Relaxed structures: Hg3STe2

In Hg3STe2, one Hg atom in 12 (next to 4 Te) was replaced by V, Ga or Cd. All runs used one cell of 24 atoms, in which the atoms and the lattice relaxed.

V substituting for Hg (next to 4 Te) in Hg3STe2 (P3m1), 1 in 12, spin-polarized, relaxed in r2SCAN (VASP):
{"group": "P3m1", "cell": {"a": 8.95, "c": 11.052}, "sites": [["Hg", "1b", "1/3", "2/3", 0.6455], ["Hg", "1c", "2/3", "1/3", 0.3621], ["Hg", "3d", 0.1691, 0.3383, 0.3528], ["Hg", "3d", 0.3307, 0.1654, 0.6467], ["Hg", "3d", 0.5014, 0.0028, 0.9992], ["S", "1c", "2/3", "1/3", 0.5917], ["S", "3d", 0.1667, 0.3333, 0.5838], ["Te", "1a", 0, 0, 0.2541], ["Te", "1b", "1/3", "2/3", 0.9028], ["Te", "3d", 0.3152, 0.1576, 0.907], ["Te", "3d", 0.5019, 0.0038, 0.2549], ["V", "1a", 0, 0, 0.0102]]}

V substituting for Hg (next to 4 Te) in Hg3STe2 (P3m1), 1 in 12, spin-polarized, relaxed in PBE (GPAW):
{"group": "P3m1", "cell": {"a": 9.051, "c": 11.145}, "sites": [["Hg", "1b", "1/3", "2/3", 0.643], ["Hg", "1c", "2/3", "1/3", 0.3648], ["Hg", "3d", 0.0007, 0.5004, 0.0026], ["Hg", "3d", 0.1665, 0.3331, 0.35], ["Hg", "3d", 0.329, 0.1645, 0.6474], ["S", "1c", "2/3", "1/3", 0.5955], ["S", "3d", 0.166, 0.332, 0.5822], ["Te", "1a", 0, 0, 0.2411], ["Te", "1b", "1/3", "2/3", 0.9019], ["Te", "3d", 0.3138, 0.1569, 0.9107], ["Te", "3d", 0.5022, 0.0044, 0.2576], ["V", "1a", 0, 0, 0.0018]]}

Ga substituting for Hg (next to 4 Te) in Hg3STe2 (P3m1), 1 in 12, relaxed in r2SCAN (VASP):
{"group": "P3m1", "cell": {"a": 8.979, "c": 11.027}, "sites": [["Ga", "1a", 0, 0, 0.9996], ["Hg", "1b", "1/3", "2/3", 0.6353], ["Hg", "1c", "2/3", "1/3", 0.3743], ["Hg", "3d", 0.006, 0.503, 0.0054], ["Hg", "3d", 0.1678, 0.3356, 0.3487], ["Hg", "3d", 0.3258, 0.1629, 0.6423], ["S", "1c", "2/3", "1/3", 0.6035], ["S", "3d", 0.1654, 0.3308, 0.5817], ["Te", "1a", 0, 0, 0.2421], ["Te", "1b", "1/3", "2/3", 0.8995], ["Te", "3d", 0.3191, 0.1596, 0.9105], ["Te", "3d", 0.5038, 0.0076, 0.2599]]}

Ga substituting for Hg (next to 4 Te) in Hg3STe2 (P3m1), 1 in 12, relaxed in PBE (GPAW):
{"group": "P3m1", "cell": {"a": 9.078, "c": 11.157}, "sites": [["Ga", "1a", 0, 0, 0.9995], ["Hg", "1b", "1/3", "2/3", 0.6385], ["Hg", "1c", "2/3", "1/3", 0.3696], ["Hg", "3d", 0.0054, 0.5027, 0.0053], ["Hg", "3d", 0.1675, 0.3351, 0.3488], ["Hg", "3d", 0.3267, 0.1633, 0.6441], ["S", "1c", "2/3", "1/3", 0.5994], ["S", "3d", 0.1655, 0.331, 0.5816], ["Te", "1a", 0, 0, 0.2426], ["Te", "1b", "1/3", "2/3", 0.9011], ["Te", "3d", 0.3201, 0.16, 0.9107], ["Te", "3d", 0.5031, 0.0061, 0.2593]]}

Cd substituting for Hg (next to 4 Te) in Hg3STe2 (P3m1), 1 in 12, relaxed in r2SCAN (VASP):
{"group": "P3m1", "cell": {"a": 9.01, "c": 11.035}, "sites": [["Cd", "1a", 0, 0, 0.9994], ["Hg", "1b", "1/3", "2/3", 0.647], ["Hg", "1c", "2/3", "1/3", 0.3531], ["Hg", "3d", 0.0004, 0.5002, 0.0025], ["Hg", "3d", 0.1661, 0.3321, 0.3538], ["Hg", "3d", 0.3337, 0.1669, 0.6475], ["S", "1c", "2/3", "1/3", 0.5852], ["S", "3d", 0.1666, 0.3331, 0.5855], ["Te", "1a", 0, 0, 0.2552], ["Te", "1b", "1/3", "2/3", 0.9047], ["Te", "3d", 0.0004, 0.5002, 0.2573], ["Te", "3d", 0.3336, 0.1668, 0.9051]]}

Cd substituting for Hg (next to 4 Te) in Hg3STe2 (P3m1), 1 in 12, relaxed in PBE (GPAW):
{"group": "P3m1", "cell": {"a": 9.106, "c": 11.15}, "sites": [["Cd", "1a", 0, 0, 0.9997], ["Hg", "1b", "1/3", "2/3", 0.648], ["Hg", "1c", "2/3", "1/3", 0.3531], ["Hg", "3d", 0.0001, 0.5001, 0.0021], ["Hg", "3d", 0.1661, 0.3322, 0.3527], ["Hg", "3d", 0.3332, 0.1666, 0.6488], ["S", "1c", "2/3", "1/3", 0.5853], ["S", "3d", 0.1666, 0.3331, 0.5846], ["Te", "1a", 0, 0, 0.2544], ["Te", "1b", "1/3", "2/3", 0.9054], ["Te", "3d", 0.0001, 0.5, 0.257], ["Te", "3d", 0.3324, 0.1662, 0.9062]]}
